Relaxed structures: ZrSi3O8

Biaxial strain was applied to ZrSi3O8 in the (001) plane. Positive strain is tensile. Indices refer to the conventional cell of the ordered crystal (P-4m2). The atoms and the rest of the lattice relaxed, so that the only stress is the imposed one.

ZrSi3O8 (P-4m2), unstable to distortion according to a learned potential, relaxed in PBEsol (VASP):
{"group": "P-4m2", "cell": {"a": 5.477, "c": 8.004}, "sites": [["O", "4j", 0, 0.2509, 0.6086], ["O", "4k", 0.2341, 0.5, 0.8421], ["Si", "1d", 0, 0, 0.5], ["Si", "2g", 0, 0.5, 0.7196], ["Zr", "1b", 0.5, 0.5, 0]]}

ZrSi3O8 (P-4m2), -3% biaxial strain in the (001) plane, relaxed in PBEsol (VASP):
{"group": "P-4m2", "cell": {"a": 5.313, "c": 8.328}, "sites": [["O", "4j", 0, 0.2505, 0.6097], ["O", "4k", 0.2366, 0.5, 0.8416], ["Si", "1d", 0, 0, 0.5], ["Si", "2g", 0, 0.5, 0.7209], ["Zr", "1b", 0.5, 0.5, 0]]}

ZrSi3O8 (P-4m2), -1.5% biaxial strain in the (001) plane, relaxed in PBEsol (VASP):
{"group": "P-4m2", "cell": {"a": 5.395, "c": 8.168}, "sites": [["O", "4j", 0, 0.2507, 0.6092], ["O", "4k", 0.2354, 0.5, 0.8418], ["Si", "1d", 0, 0, 0.5], ["Si", "2g", 0, 0.5, 0.7203], ["Zr", "1b", 0.5, 0.5, 0]]}

ZrSi3O8 (P-4m2), +1.5% biaxial strain in the (001) plane, relaxed in PBEsol (VASP):
{"group": "P-4m2", "cell": {"a": 5.559, "c": 7.837}, "sites": [["O", "4j", 0, 0.2511, 0.608], ["O", "4k", 0.233, 0.5, 0.8424], ["Si", "1d", 0, 0, 0.5], ["Si", "2g", 0, 0.5, 0.719], ["Zr", "1b", 0.5, 0.5, 0]]}

ZrSi3O8 (P-4m2), +3% biaxial strain in the (001) plane, relaxed in PBEsol (VASP):
{"group": "P-4m2", "cell": {"a": 5.641, "c": 7.666}, "sites": [["O", "4j", 0, 0.2514, 0.6073], ["O", "4k", 0.2319, 0.5, 0.8428], ["Si", "1d", 0, 0, 0.5], ["Si", "2g", 0, 0.5, 0.7183], ["Zr", "1b", 0.5, 0.5, 0]]}

ZrSi3O8 (P-4m2), +3% biaxial strain in the (001) plane, other dimensions held, relaxed in PBEsol (VASP):
{"group": "P-4m2", "cell": {"a": 5.641, "c": 8.004}, "sites": [["O", "4j", 0, 0.2508, 0.6087], ["O", "4k", 0.2323, 0.5, 0.8433], ["Si", "1d", 0, 0, 0.5], ["Si", "2g", 0, 0.5, 0.7201], ["Zr", "1b", 0.5, 0.5, 0]]}
